Crystal record: ThGd (Pm-3m)

ThGd was modelled from ThDy (Pm-3m) by replacing Dy by Gd.

Structure relaxed by PBEsol in our DFT code. Also run on that structure: all-electron LDA+SOC (Elk). Relaxed separately: PBEsol+U (VASP; U = 6 eV on Gd f, U = 6 eV on Dy f).

Computing times, on virtual CPUs of a shared Intel Xeon (Granite Rapids) server
Method | k-points | One run
PBEsol (our DFT code) | 10×10×10 | 37 s on 1 CPU
PBEsol+U (VASP) | 10×10×10 | not given
LDA+SOC (Elk) | 10×10×10 | not given
r2SCAN (VASP) | 10×10×10 | not given
One run is the wall time to compute the 2-atom cell from scratch, at fixed geometry with those k-points, plus any analysis of its bands, orbitals and charges, which differs between methods.

A machine-learned potential finds that this structure, once disturbed, distorts and gains at least 103 meV per atom. PBEsol: Without U the 4f levels lie too near the Fermi level. PBEsol+U: An open 4f shell can settle in one of several states. LDA+SOC: The open 4f shell is treated as ordinary bands, which puts it at or too near the Fermi level, so gaps aren't realistic. The density of states is a broadened average over interpolated bands, and can be 20% or more from the value at the Fermi level itself. Bulk ThGd was computed with parallel spins. At its relaxed geometry under PBEsol, the lower of two antiparallel starts ends about 80 meV per magnetic atom lower, so the moment, gap and stability given are not the ground state's.

The crystal is cubic, Pm-3m (No. 221), with a = 3.929 Å. Its sites are Gd 1a (0, 0, 0); Th 1b (1/2, 1/2, 1/2).

Method | Formation energy (eV/atom) | Spin moment per atom (μB) | Volume per atom (Å³) | Density of states at E_F (states/eV per atom)
PBEsol | 0.163 | 3.57 | 30.33 | 1.93
PBEsol+U | n/a | 3.75 | 30.93 | 1.75
LDA+SOC | n/a | 3.53 | n/a | 2.27

It has no band gap in PBEsol, and the states at the Fermi level are mainly Th d and Gd d. r2SCAN in our DFT code has no result, as its electronic state failed the program's own checks.

At 0 K, PBEsol finds it unstable against strain, though PBEsol in the program VASP finds no imaginary vibration at the zone centre. In PBEsol it is unstable against its elements.